Relaxed structures: Sc2Co3Al

In Sc2Co3Al, one Al atom in 4 was replaced by Si or Cd. All runs used one cell of 24 atoms, in which the atoms and the lattice relaxed.

Sc2Co3Al (R-3m), relaxed in r2SCAN:
{"group": "R-3m", "cell": {"a": 5.042, "c": 11.409}, "sites": [["Al", "3a", 0, 0, 0], ["Co", "9d", 0, 0.5, 0.5], ["Sc", "6c", 0, 0, 0.3741]]}

Si substituting for Al in Sc2Co3Al (R-3m), 1 in 4, relaxed in r2SCAN:
{"group": "R-3m", "cell": {"a": 10.061, "c": 11.333}, "sites": [["Al", "9e", 0, 0.5, 0], ["Co", "18g", 0, 0.2496, 0.5], ["Co", "18h", 0.0832, 0.1665, 0.1618], ["Sc", "6c", 0, 0, 0.3729], ["Sc", "18h", 0.0021, 0.5011, 0.6255], ["Si", "3a", 0, 0, 0]]}

Si substituting for Al in Sc2Co3Al (R-3m), 1 in 4, relaxed in PBEsol:
{"group": "R-3m", "cell": {"a": 9.984, "c": 11.32}, "sites": [["Al", "9e", 0, 0.5, 0], ["Co", "18g", 0, 0.2495, 0.5], ["Co", "18h", 0.0835, 0.167, 0.1616], ["Sc", "6c", 0, 0, 0.3735], ["Sc", "18h", 0.0022, 0.5011, 0.6248], ["Si", "3a", 0, 0, 0]]}

Cd substituting for Al in Sc2Co3Al (R-3m), 1 in 4, spin-polarized, relaxed in r2SCAN (doubtful: the cells may be in different spin or electronic states, so their differences needn't come from the stated change):
{"group": "R-3m", "cell": {"a": 9.904, "c": 12.69}, "sites": [["Al", "9e", 0, 0.5, 0], ["Cd", "3a", 0, 0, 0], ["Co", "18g", 0, 0.2505, 0.5], ["Co", "18h", 0.084, 0.1681, 0.1721], ["Sc", "6c", 0, 0, 0.3836], ["Sc", "18h", 0.0021, 0.5011, 0.3835]]}

Cd substituting for Al in Sc2Co3Al (R-3m), 1 in 4, spin-polarized, relaxed in PBEsol (doubtful: it relaxed to a cell whose proportions differ from the given one's by over 8%):
{"group": "R-3m", "cell": {"a": 9.957, "c": 11.764}, "sites": [["Al", "9e", 0, 0.5, 0], ["Cd", "3a", 0, 0, 0], ["Co", "18g", 0, 0.2499, 0.5], ["Co", "18h", 0.0832, 0.1665, 0.1748], ["Sc", "6c", 0, 0, 0.3786], ["Sc", "18h", 0.0025, 0.5013, 0.3774]]}
